Relaxed structures: Al2SeSCl2

In Al2SeSCl2, every Cl atom was replaced by Br or I. Each began in the structure of Al2SeSCl2, and the atoms and the lattice relaxed within its symmetry.

Al2SeSCl2 (P-1), relaxed in BEEF-vdW (VASP):
{"group": "P-1", "cell": {"a": 7.524, "b": 7.545, "c": 7.781, "alpha": 118.73, "beta": 103.69, "gamma": 104.68}, "sites": [["Al", "2i", 0.1831, 0.691, 0.0491], ["Al", "2i", 0.3089, 0.3024, 0.9459], ["Cl", "2i", 0.1648, 0.9513, 0.7186], ["Cl", "2i", 0.3315, 0.0394, 0.2879], ["S", "2i", 0.1571, 0.4593, 0.1685], ["Se", "2i", 0.3359, 0.5318, 0.8014]]}

Al2SeSCl2 (P-1), relaxed in r2SCAN+D3(BJ)-ATM (our DFT code):
{"group": "P-1", "cell": {"a": 7.225, "b": 7.255, "c": 7.432, "alpha": 104.62, "beta": 105.06, "gamma": 117.03}, "sites": [["Al", "2i", 0.2986, 0.9493, 0.3092], ["Al", "2i", 0.3047, 0.9547, 0.8168], ["Cl", "2i", 0.0514, 0.2946, 0.3353], ["Cl", "2i", 0.0601, 0.29, 0.8405], ["S", "2i", 0.4599, 0.1824, 0.1611], ["Se", "2i", 0.4676, 0.2117, 0.6674]]}

Al2SeSBr2 (P-1), relaxed in r2SCAN+D3(BJ) (our DFT code):
{"group": "P-1", "cell": {"a": 7.39, "b": 7.5, "c": 7.609, "alpha": 104.06, "beta": 117.76, "gamma": 104.86}, "sites": [["Al", "2i", 0.3015, 0.8099, 0.9503], ["Al", "2i", 0.3078, 0.3179, 0.9554], ["Br", "2i", 0.0674, 0.8424, 0.303], ["Br", "2i", 0.0764, 0.346, 0.2989], ["S", "2i", 0.4599, 0.6585, 0.1719], ["Se", "2i", 0.4679, 0.1646, 0.1998]]}

Al2SeSBr2 (P-1), relaxed in r2SCAN+D3(BJ)-ATM (our DFT code):
{"group": "P-1", "cell": {"a": 7.413, "b": 7.507, "c": 7.672, "alpha": 103.95, "beta": 117.95, "gamma": 104.83}, "sites": [["Al", "2i", 0.3016, 0.8099, 0.95], ["Al", "2i", 0.308, 0.3178, 0.9549], ["Br", "2i", 0.0666, 0.8421, 0.3023], ["Br", "2i", 0.0757, 0.3456, 0.2978], ["S", "2i", 0.4596, 0.6579, 0.17], ["Se", "2i", 0.4677, 0.164, 0.1979]]}

Al2SeSBr2 (P-1), relaxed in LDA (CP2K) (doubtful: it relaxed to a cell whose proportions differ from the given one's by over 8%):
{"group": "P-1", "cell": {"a": 7.17, "b": 7.318, "c": 7.397, "alpha": 104.41, "beta": 105.11, "gamma": 116.55}, "sites": [["Al", "2i", 0.2999, 0.9584, 0.3117], ["Al", "2i", 0.3071, 0.9643, 0.8197], ["Br", "2i", 0.0743, 0.304, 0.3444], ["Br", "2i", 0.085, 0.299, 0.8487], ["S", "2i", 0.4679, 0.1851, 0.164], ["Se", "2i", 0.4777, 0.2147, 0.6703]]}

Al2SeSI2 (P-1), relaxed in rVV10 (our DFT code) (doubtful: it relaxed to a cell whose proportions differ from the given one's by over 8%):
{"group": "P-1", "cell": {"a": 7.645, "b": 7.797, "c": 8.016, "alpha": 60.93, "beta": 63.79, "gamma": 75.01}, "sites": [["Al", "2i", 0.3534, 0.193, 0.9451], ["Al", "2i", 0.355, 0.6834, 0.9505], ["I", "2i", 0.2047, 0.3629, 0.6762], ["I", "2i", 0.219, 0.8601, 0.6722], ["S", "2i", 0.3039, 0.3478, 0.1515], ["Se", "2i", 0.2845, 0.8417, 0.1793]]}

Al2SeSI2 (P-1), relaxed in r2SCAN+D3(BJ) (our DFT code):
{"group": "P-1", "cell": {"a": 7.623, "b": 7.72, "c": 8.027, "alpha": 118.73, "beta": 99.59, "gamma": 104.91}, "sites": [["Al", "2i", 0.3554, 0.3624, 0.0545], ["Al", "2i", 0.3578, 0.867, 0.0506], ["I", "2i", 0.2017, 0.4565, 0.3166], ["I", "2i", 0.219, 0.9657, 0.3241], ["S", "2i", 0.3087, 0.0047, 0.8549], ["Se", "2i", 0.2918, 0.4858, 0.8297]]}

Al2SeSI2 (P-1), relaxed in BEEF-vdW (VASP):
{"group": "P-1", "cell": {"a": 7.792, "b": 8.04, "c": 8.294, "alpha": 94.01, "beta": 117.36, "gamma": 104.88}, "sites": [["Al", "2i", 0.139, 0.6438, 0.9439], ["Al", "2i", 0.3715, 0.366, 0.0594], ["I", "2i", 0.0702, 0.8313, 0.7086], ["I", "2i", 0.4655, 0.2269, 0.3336], ["S", "2i", 0.4842, 0.6728, 0.1268], ["Se", "2i", 0.0031, 0.3189, 0.8466]]}

Al2SeSI2 (P-1), relaxed in r2SCAN+D3(BJ)-ATM (our DFT code):
{"group": "P-1", "cell": {"a": 7.647, "b": 7.726, "c": 8.049, "alpha": 118.65, "beta": 99.25, "gamma": 104.9}, "sites": [["Al", "2i", 0.3557, 0.3625, 0.0547], ["Al", "2i", 0.3583, 0.8672, 0.051], ["I", "2i", 0.2002, 0.4552, 0.3152], ["I", "2i", 0.2191, 0.9654, 0.3239], ["S", "2i", 0.3101, 0.0058, 0.8565], ["Se", "2i", 0.2936, 0.4871, 0.8313]]}

Al2SeSI2 (P-1), relaxed in LDA (CP2K) (doubtful: it relaxed to a cell whose proportions differ from the given one's by over 8%):
{"group": "P-1", "cell": {"a": 7.439, "b": 7.612, "c": 7.88, "alpha": 118.85, "beta": 100.9, "gamma": 105.1}, "sites": [["Al", "2i", 0.3477, 0.3565, 0.0467], ["Al", "2i", 0.3499, 0.8603, 0.0418], ["I", "2i", 0.1948, 0.4528, 0.3142], ["I", "2i", 0.2148, 0.9634, 0.3228], ["S", "2i", 0.3042, 0.9967, 0.8407], ["Se", "2i", 0.2871, 0.4761, 0.8137]]}

Al2SeSBr2 (P-1), held on the lattice of Al2SeSCl2, relaxed in HSE06+D3 (VASP):
{"group": "P-1", "cell": {"a": 7.336, "b": 7.431, "c": 7.543, "alpha": 103.98, "beta": 117.95, "gamma": 104.87}, "sites": [["Al", "2i", 0.3005, 0.8097, 0.9503], ["Al", "2i", 0.307, 0.3176, 0.9555], ["Br", "2i", 0.0709, 0.844, 0.3045], ["Br", "2i", 0.08, 0.3471, 0.3001], ["S", "2i", 0.4623, 0.6597, 0.175], ["Se", "2i", 0.4706, 0.1657, 0.203]]}

Al2SeSBr2 (P-1), held on the lattice of Al2SeSCl2, relaxed in rVV10 (our DFT code):
{"group": "P-1", "cell": {"a": 7.165, "b": 7.231, "c": 7.507, "alpha": 105.23, "beta": 104.91, "gamma": 116.94}, "sites": [["Al", "2i", 0.0427, 0.6973, 0.6828], ["Al", "2i", 0.0494, 0.704, 0.1915], ["Br", "2i", 0.3163, 0.0938, 0.3543], ["Br", "2i", 0.3172, 0.0849, 0.8505], ["S", "2i", 0.1879, 0.4637, 0.6636], ["Se", "2i", 0.2185, 0.4713, 0.1695]]}

Al2SeSBr2 (P-1), held on the lattice of Al2SeSCl2, relaxed in r2SCAN+D3(BJ) (our DFT code):
{"group": "P-1", "cell": {"a": 7.204, "b": 7.213, "c": 7.426, "alpha": 104.7, "beta": 105.09, "gamma": 116.93}, "sites": [["Al", "2i", 0.2993, 0.9527, 0.31], ["Al", "2i", 0.3054, 0.9582, 0.8181], ["Br", "2i", 0.077, 0.3105, 0.3465], ["Br", "2i", 0.0852, 0.3088, 0.8503], ["S", "2i", 0.4636, 0.1853, 0.1628], ["Se", "2i", 0.4708, 0.2134, 0.6686]]}

Al2SeSBr2 (P-1), held on the lattice of Al2SeSCl2, relaxed in r2SCAN+D3(BJ)-ATM (our DFT code):
{"group": "P-1", "cell": {"a": 7.225, "b": 7.255, "c": 7.432, "alpha": 104.62, "beta": 105.06, "gamma": 117.03}, "sites": [["Al", "2i", 0.2995, 0.9523, 0.31], ["Al", "2i", 0.3056, 0.9577, 0.818], ["Br", "2i", 0.076, 0.3096, 0.3461], ["Br", "2i", 0.0843, 0.3076, 0.8499], ["S", "2i", 0.4631, 0.1839, 0.1623], ["Se", "2i", 0.4704, 0.2119, 0.6681]]}

Al2SeSBr2 (P-1), held on the lattice of Al2SeSCl2, relaxed in LDA (CP2K):
{"group": "P-1", "cell": {"a": 6.964, "b": 6.984, "c": 7.326, "alpha": 104.98, "beta": 105.41, "gamma": 115.95}, "sites": [["Al", "2i", 0.2986, 0.967, 0.3134], ["Al", "2i", 0.3055, 0.973, 0.8217], ["Br", "2i", 0.0851, 0.3102, 0.3489], ["Br", "2i", 0.0951, 0.3076, 0.8524], ["S", "2i", 0.4779, 0.201, 0.1705], ["Se", "2i", 0.4876, 0.2304, 0.6767]]}
